Crystal record: MnSnS3 (R3m)

The starting structure is that of Bi2Te3 (R-3m), with Bi replaced by equal parts of Mn and Sn and Te replaced by S in one ordered arrangement.

How was it computed?
We optimised the atoms and lattice with plane-wave rev-vdW-DF2 in VASP, keeping the symmetry. We then ran r2SCAN+rVV10 (VASP) on the result.

Computing times, on virtual CPUs of a shared server
Method | k-points | One run
rev-vdW-DF2 (VASP) | 13×13×13 | 2.4 min on 12 CPUs
r2SCAN+rVV10 (VASP) | 13×13×13 | 11 min on 8 CPUs
One run is the wall time to compute the 5-atom cell from scratch, at fixed geometry with those k-points, plus any analysis of its bands, orbitals and charges, which differs between methods.

A machine-learned potential finds that this structure, once disturbed, distorts and gains at least 43 meV per atom. The density of states is a broadened average over interpolated bands, and can be 20% or more from the value at the Fermi level itself. The formation energy's elemental references include antiferromagnetic fcc Mn and the S8 molecule. Bulk MnSnS3 was computed with parallel spins. At its relaxed geometry under rev-vdW-DF2, one antiparallel start ends about 30 meV per magnetic atom higher, and no other order was tried.

Where are the atoms?
Trigonal, R3m (No. 160, hexagonal axes), with a = 3.540 Å, c = 27.733 Å
S 3a (0, 0, 0.7922), 3a (0, 0, 0.9792), 3a (0, 0, 0.2243)
Mn 3a (0, 0, 0.6010)
Sn 3a (0, 0, 0.4033)

What does the calculation predict?
Property | rev-vdW-DF2 | r2SCAN+rVV10
Formation energy (eV/atom) | −0.550 | n/a
Spin moment per atom (μB) | 0.55 | 0.62
Volume per atom (Å³) | 20.07 | n/a
Density of states at E_F (states/eV per atom) | 0.41 | 0.27

It has no band gap in rev-vdW-DF2, and the states at the Fermi level are mainly Mn d.